Relaxed structures: Be5Pt

Biaxial strain was applied to Be5Pt in the (001) plane. Positive strain is tensile. The atoms and the rest of the lattice relaxed, so that the only stress is the imposed one.

Be5Pt (F-43m), relaxed in AM05 (ABINIT):
{"group": "F-43m", "cell": {"a": 5.937}, "sites": [["Be", "4c", 0.25, 0.25, 0.25], ["Be", "16e", 0.1246, 0.1246, 0.6246], ["Pt", "4a", 0, 0, 0]]}

Be5Pt (F-43m), relaxed in MS0 (VASP):
{"group": "F-43m", "cell": {"a": 5.938}, "sites": [["Be", "4c", 0.25, 0.25, 0.25], ["Be", "16e", 0.1242, 0.1242, 0.6242], ["Pt", "4a", 0, 0, 0]]}

Be5Pt (F-43m), relaxed in MS2 (GPAW):
{"group": "F-43m", "cell": {"a": 5.962}, "sites": [["Be", "4d", 0.25, 0.25, 0.75], ["Be", "16e", 0.1242, 0.1242, 0.3758], ["Pt", "4a", 0, 0, 0]]}

Be5Pt (F-43m), -1.2% biaxial strain in the (001) plane, relaxed in r2SCAN (VASP):
{"group": "I-4m2", "cell": {"a": 4.166, "c": 5.982}, "sites": [["Be", "2d", 0, 0.5, 0.75], ["Be", "8i", 0, 0.2488, 0.3754], ["Pt", "2a", 0, 0, 0]]}

Be5Pt (F-43m), -1.2% biaxial strain in the (001) plane, relaxed in PBEsol (Quantum ESPRESSO):
{"group": "I-4m2", "cell": {"a": 4.15, "c": 5.96}, "sites": [["Be", "2d", 0, 0.5, 0.75], ["Be", "8i", 0, 0.2489, 0.3753], ["Pt", "2a", 0, 0, 0]]}

Be5Pt (F-43m), -1.2% biaxial strain in the (001) plane, relaxed in AM05 (ABINIT):
{"group": "I-4m2", "cell": {"a": 4.148, "c": 5.956}, "sites": [["Be", "2d", 0, 0.5, 0.75], ["Be", "8i", 0, 0.2489, 0.3753], ["Pt", "2a", 0, 0, 0]]}

Be5Pt (F-43m), -1.2% biaxial strain in the (001) plane, relaxed in MS0 (VASP):
{"group": "I-4m2", "cell": {"a": 4.148, "c": 5.956}, "sites": [["Be", "2d", 0, 0.5, 0.75], ["Be", "8i", 0, 0.2483, 0.3758], ["Pt", "2a", 0, 0, 0]]}

Be5Pt (F-43m), -1.2% biaxial strain in the (001) plane, relaxed in MS2 (GPAW):
{"group": "I-4m2", "cell": {"a": 4.165, "c": 5.982}, "sites": [["Be", "2d", 0, 0.5, 0.75], ["Be", "8i", 0, 0.2483, 0.3757], ["Pt", "2a", 0, 0, 0]]}

Be5Pt (F-43m), -2.4% biaxial strain in the (001) plane, relaxed in r2SCAN (VASP):
{"group": "I-4m2", "cell": {"a": 4.115, "c": 6.001}, "sites": [["Be", "2d", 0, 0.5, 0.75], ["Be", "8i", 0, 0.2486, 0.3752], ["Pt", "2a", 0, 0, 0]]}

Be5Pt (F-43m), -2.4% biaxial strain in the (001) plane, relaxed in PBEsol (Quantum ESPRESSO):
{"group": "I-4m2", "cell": {"a": 4.1, "c": 5.981}, "sites": [["Be", "2d", 0, 0.5, 0.75], ["Be", "8i", 0, 0.2486, 0.3751], ["Pt", "2a", 0, 0, 0]]}

Be5Pt (F-43m), -2.4% biaxial strain in the (001) plane, relaxed in AM05 (ABINIT):
{"group": "I-4m2", "cell": {"a": 4.097, "c": 5.976}, "sites": [["Be", "2d", 0, 0.5, 0.75], ["Be", "8i", 0, 0.2486, 0.3751], ["Pt", "2a", 0, 0, 0]]}

Be5Pt (F-43m), -2.4% biaxial strain in the (001) plane, relaxed in MS0 (VASP):
{"group": "I-4m2", "cell": {"a": 4.098, "c": 5.975}, "sites": [["Be", "2d", 0, 0.5, 0.75], ["Be", "8i", 0, 0.2481, 0.3757], ["Pt", "2a", 0, 0, 0]]}

Be5Pt (F-43m), -2.4% biaxial strain in the (001) plane, relaxed in MS2 (GPAW):
{"group": "I-4m2", "cell": {"a": 4.115, "c": 6.003}, "sites": [["Be", "2d", 0, 0.5, 0.75], ["Be", "8i", 0, 0.2481, 0.3755], ["Pt", "2a", 0, 0, 0]]}

Be5Pt (F-43m), -3.6% biaxial strain in the (001) plane, relaxed in r2SCAN (VASP):
{"group": "I-4m2", "cell": {"a": 4.065, "c": 6.022}, "sites": [["Be", "2d", 0, 0.5, 0.75], ["Be", "8i", 0, 0.2483, 0.375], ["Pt", "2a", 0, 0, 0]]}

Be5Pt (F-43m), -3.6% biaxial strain in the (001) plane, relaxed in PBEsol (Quantum ESPRESSO):
{"group": "I-4m2", "cell": {"a": 4.049, "c": 6.004}, "sites": [["Be", "2d", 0, 0.5, 0.75], ["Be", "8i", 0, 0.2483, 0.3749], ["Pt", "2a", 0, 0, 0]]}

Be5Pt (F-43m), -3.6% biaxial strain in the (001) plane, relaxed in AM05 (ABINIT):
{"group": "I-4m2", "cell": {"a": 4.047, "c": 5.999}, "sites": [["Be", "2d", 0, 0.5, 0.75], ["Be", "8i", 0, 0.2483, 0.3748], ["Pt", "2a", 0, 0, 0]]}

Be5Pt (F-43m), -3.6% biaxial strain in the (001) plane, relaxed in MS0 (VASP):
{"group": "I-4m2", "cell": {"a": 4.048, "c": 5.996}, "sites": [["Be", "2d", 0, 0.5, 0.75], ["Be", "8i", 0, 0.248, 0.3755], ["Pt", "2a", 0, 0, 0]]}

Be5Pt (F-43m), -3.6% biaxial strain in the (001) plane, relaxed in MS2 (GPAW):
{"group": "I-4m2", "cell": {"a": 4.064, "c": 6.026}, "sites": [["Be", "2d", 0, 0.5, 0.75], ["Be", "8i", 0, 0.2479, 0.3752], ["Pt", "2a", 0, 0, 0]]}

Be5Pt (F-43m), -3.6% biaxial strain in the (001) plane, other dimensions held, relaxed in r2SCAN (VASP):
{"group": "I-4m2", "cell": {"a": 4.065, "c": 5.963}, "sites": [["Be", "2d", 0, 0.5, 0.75], ["Be", "8i", 0, 0.2483, 0.3751], ["Pt", "2a", 0, 0, 0]]}

Be5Pt (F-43m), -3.6% biaxial strain in the (001) plane, other dimensions held, relaxed in PBEsol (Quantum ESPRESSO):
{"group": "I-4m2", "cell": {"a": 4.049, "c": 5.94}, "sites": [["Be", "2d", 0, 0.5, 0.75], ["Be", "8i", 0, 0.2483, 0.375], ["Pt", "2a", 0, 0, 0]]}

Be5Pt (F-43m), -3.6% biaxial strain in the (001) plane, other dimensions held, relaxed in AM05 (ABINIT):
{"group": "I-4m2", "cell": {"a": 4.047, "c": 5.937}, "sites": [["Be", "2d", 0, 0.5, 0.75], ["Be", "8i", 0, 0.2483, 0.3749], ["Pt", "2a", 0, 0, 0]]}

Be5Pt (F-43m), -3.6% biaxial strain in the (001) plane, other dimensions held, relaxed in MS0 (VASP):
{"group": "I-4m2", "cell": {"a": 4.048, "c": 5.938}, "sites": [["Be", "2d", 0, 0.5, 0.75], ["Be", "8i", 0, 0.2479, 0.3756], ["Pt", "2a", 0, 0, 0]]}

Be5Pt (F-43m), -3.6% biaxial strain in the (001) plane, other dimensions held, relaxed in MS2 (GPAW):
{"group": "I-4m2", "cell": {"a": 4.064, "c": 5.962}, "sites": [["Be", "2d", 0, 0.5, 0.75], ["Be", "8i", 0, 0.2478, 0.3754], ["Pt", "2a", 0, 0, 0]]}
